Relaxed structures: LiLa2NbO6

In LiLa2NbO6, every La atom was replaced by Al, Sc or Lu. Each began in the structure of LiLa2NbO6, and the atoms and the lattice relaxed within its symmetry.

LiLu2NbO6 (R3), held on the lattice of LiLa2NbO6, relaxed in PBEsol:
{"group": "R3", "cell": {"a": 5.66, "c": 13.431}, "sites": [["Li", "3a", 0, 0, 0.9885], ["Lu", "3a", 0, 0, 0.2181], ["Lu", "3a", 0, 0, 0.7223], ["Nb", "3a", 0, 0, 0.5025], ["O", "9b", 0.0025, 0.7243, 0.603], ["O", "9b", 0.0436, 0.3367, 0.1076]]}

LiLu2NbO6 (R3), held on the lattice of LiLa2NbO6, relaxed in r2SCAN:
{"group": "R3", "cell": {"a": 5.691, "c": 13.509}, "sites": [["Li", "3a", 0, 0, 0.9871], ["Lu", "3a", 0, 0, 0.2177], ["Lu", "3a", 0, 0, 0.722], ["Nb", "3a", 0, 0, 0.5026], ["O", "9b", 0.0017, 0.7241, 0.6029], ["O", "9b", 0.0434, 0.3386, 0.1083]]}
